Relaxed structures: Ga3Al2As5

In Ga3Al2As5, one As atom in 20 (site 1 of 5) was replaced by P, Se or Sb. All runs used one cell of 40 atoms, in which the atoms and the lattice relaxed.

P substituting for As (site 1 of 5) in Ga3Al2As5 (R3m), 1 in 20, relaxed in PBEsol:
{"group": "R3m", "cell": {"a": 8.002, "c": 48.915}, "sites": [["Al", "3a", 0, 0, 0.0016], ["Al", "3a", 0, 0, 0.5998], ["Al", "9b", 0.0003, 0.5002, 0], ["Al", "9b", 0.0011, 0.5006, 0.6001], ["As", "3a", 0, 0, 0.2504], ["As", "3a", 0, 0, 0.4501], ["As", "3a", 0, 0, 0.65], ["As", "3a", 0, 0, 0.8494], ["As", "9b", 0.0004, 0.5002, 0.85], ["As", "9b", 0.0021, 0.501, 0.6504], ["As", "9b", 0.1668, 0.3336, 0.3835], ["As", "9b", 0.1668, 0.3337, 0.5832], ["As", "9b", 0.1674, 0.3349, 0.783], ["Ga", "3a", 0, 0, 0.2002], ["Ga", "3a", 0, 0, 0.4], ["Ga", "3a", 0, 0, 0.7992], ["Ga", "9b", 0.0002, 0.5001, 0.8], ["Ga", "9b", 0.167, 0.334, 0.5331], ["Ga", "9b", 0.1701, 0.3402, 0.733], ["P", "3a", 0, 0, 0.0503]]}

Se substituting for As (site 1 of 5) in Ga3Al2As5 (R3m), 1 in 20, relaxed in PBEsol:
{"group": "R3m", "cell": {"a": 8.069, "c": 48.755}, "sites": [["Al", "3a", 0, 0, 0.5992], ["Al", "3a", 0, 0, 0.9993], ["Al", "9b", 0.0013, 0.5006, 0.5995], ["Al", "9b", 0.1672, 0.3344, 0.3327], ["As", "3a", 0, 0, 0.2504], ["As", "3a", 0, 0, 0.4506], ["As", "3a", 0, 0, 0.6498], ["As", "3a", 0, 0, 0.8501], ["As", "9b", 0.0004, 0.5002, 0.8502], ["As", "9b", 0.0004, 0.5002, 0.6502], ["As", "9b", 0.0033, 0.5017, 0.0498], ["As", "9b", 0.1667, 0.3334, 0.5832], ["As", "9b", 0.1673, 0.3346, 0.7839], ["Ga", "3a", 0, 0, 0.1998], ["Ga", "3a", 0, 0, 0.4006], ["Ga", "3a", 0, 0, 0.7998], ["Ga", "9b", 0, 0.5, 0.1994], ["Ga", "9b", 0.0166, 0.5083, 0.4009], ["Ga", "9b", 0.1672, 0.3344, 0.1334], ["Se", "3a", 0, 0, 0.0506]]}

Sb substituting for As (site 1 of 5) in Ga3Al2As5 (R3m), 1 in 20, relaxed in PBEsol:
{"group": "R3m", "cell": {"a": 8.05, "c": 49.209}, "sites": [["Al", "3a", 0, 0, 0.0033], ["Al", "3a", 0, 0, 0.4], ["Al", "9b", 0.0008, 0.5004, 0.9999], ["Al", "9b", 0.0024, 0.5012, 0.4007], ["As", "3a", 0, 0, 0.1489], ["As", "3a", 0, 0, 0.3499], ["As", "3a", 0, 0, 0.5499], ["As", "3a", 0, 0, 0.7511], ["As", "9b", 0.0009, 0.5004, 0.1502], ["As", "9b", 0.0042, 0.5021, 0.3508], ["As", "9b", 0.1667, 0.3333, 0.2831], ["As", "9b", 0.167, 0.334, 0.0833], ["As", "9b", 0.1683, 0.3366, 0.8825], ["Ga", "3a", 0, 0, 0.1985], ["Ga", "3a", 0, 0, 0.5997], ["Ga", "3a", 0, 0, 0.8008], ["Ga", "9b", 0.0005, 0.5002, 0.2001], ["Ga", "9b", 0.1673, 0.3346, 0.1332], ["Ga", "9b", 0.1731, 0.3462, 0.9322], ["Sb", "3a", 0, 0, 0.9502]]}
